Computed properties of Sn2Hg3Se4Te (I4mm)

This crystal was built from Sn2Ge3Se4Te (I4mm; itself made from GeSe by substitution) by replacing Ge by Hg.

LDA: plane-wave DFT (VASP), gave the structure
PET-MAD-S 1.6: machine-learned potential, relaxed for itself

Computing times, on virtual CPUs of a shared server
Method | k-points | One run
LDA (VASP) | 7×7×7 | 3.3 min on 2 CPUs
PET-MAD-S 1.6 | n/a | under 1 s on 1 CPU
One run is the wall time to compute the 10-atom cell from scratch, at fixed geometry with those k-points, plus any analysis of its bands, orbitals and charges, which differs between methods.

A machine-learned potential finds that this structure, once disturbed, distorts and gains at least 53 meV per atom. The density of states is a broadened average over interpolated bands, and can be 20% or more from the value at the Fermi level itself. The orbitals' densities at the program's own Fermi level add up to more than the LDA density of states. Two such values in three are over 10% too low, and some by half.

{"space_group": "I4mm (No. 107)", "abc_angstrom": [4.095, 4.095, 29.203], "angles": [90, 90, 90], "sites": [["Hg", "2a", 0, 0, 0.0027], ["Hg", "2a", 0, 0, 0.5954], ["Hg", "2a", 0, 0, 0.195], ["Se", "2a", 0, 0, 0.0957], ["Se", "2a", 0, 0, 0.3037], ["Se", "2a", 0, 0, 0.9031], ["Se", "2a", 0, 0, 0.5], ["Sn", "2a", 0, 0, 0.8035], ["Sn", "2a", 0, 0, 0.4036], ["Te", "2a", 0, 0, 0.6973]]}

At 0 K, PET-MAD-S 1.6 finds it unstable, with imaginary vibration in a supercell of 40 atoms (down to 92i cm⁻¹).

Formation energy (eV/atom): LDA gives −0.236, PET-MAD-S 1.6 gives −0.231
Volume per atom (Å³): LDA gives 24.49, PET-MAD-S 1.6 gives 26.42
Bulk modulus (GPa): PET-MAD-S 1.6 gives 34
Density of states at E_F (states/eV per atom): LDA gives 0.32

It has no band gap in LDA.